Orthorhombic Al2InGa2P5 from first principles

Al2InGa2P5 was derived from In3Ga2P5 (I-4m2; itself made from InP by substitution) by replacing 66.7% of the In by Al in an ordered pattern.

PBE: plane-wave DFT, gave the structure
PET-OMAD-S: machine-learned potential, relaxed for itself

Computing times, on virtual CPUs of a shared Intel Xeon (Granite Rapids) server
Method | k-points | One run
PBE | 7×7×7 | 3.6 min on 1 CPU
PET-OMAD-S | n/a | under 1 s on 1 CPU
One run is the wall time to compute the 10-atom cell from scratch, at fixed geometry with those k-points, plus any analysis of its bands, orbitals and charges, which differs between methods.

The formation energy's elemental references include orthorhombic P.

data_Al2InGa2P5
_symmetry_space_group_name_H-M 'Imm2'
_symmetry_Int_Tables_number 44
_cell_length_a 3.952
_cell_length_b 3.955
_cell_length_c 28.031
_cell_angle_alpha 90
_cell_angle_beta 90
_cell_angle_gamma 90
loop_
_atom_site_label
_atom_site_fract_x
_atom_site_fract_y
_atom_site_fract_z
P1 0 0.5 0.1433
P2 0.5 0 0.2571
P3 0 0.5 0.3528
P4 0.5 0 0.4503
P5 0.5 0 0.0465
Ga1 0 0 0.5952
Ga2 0 0 0.4015
Al1 0 0 0.9984
In1 0 0 0.2001
Al2 0 0 0.8046

Al has 4 P at 2.38 to 2.39 Å; In has 4 P at 2.54 Å; Ga has 4 P at 2.39 to 2.40 Å.

Property | PBE | PET-OMAD-S
Band gap (eV) | 1.49 | n/a
Formation energy (eV/atom) | −0.462 | −0.416
Volume per atom (Å³) | 21.91 | 21.24
Bulk modulus (GPa) | 75 | 77
Harmonic-mean electron mass (m_e) | 0.181 | n/a
Harmonic-mean hole mass (m_e) | 0.26 | n/a

In PBE the gap is direct; the valence edge is mainly P p; the conduction edge is mainly Ga s and P s.

At 0 K, PBE finds no imaginary vibration at the zone centre. Its PBE energy of mixing from In3Ga2P5 and Al3Ga2P5 in the I-4m2 structure is +6 meV/atom.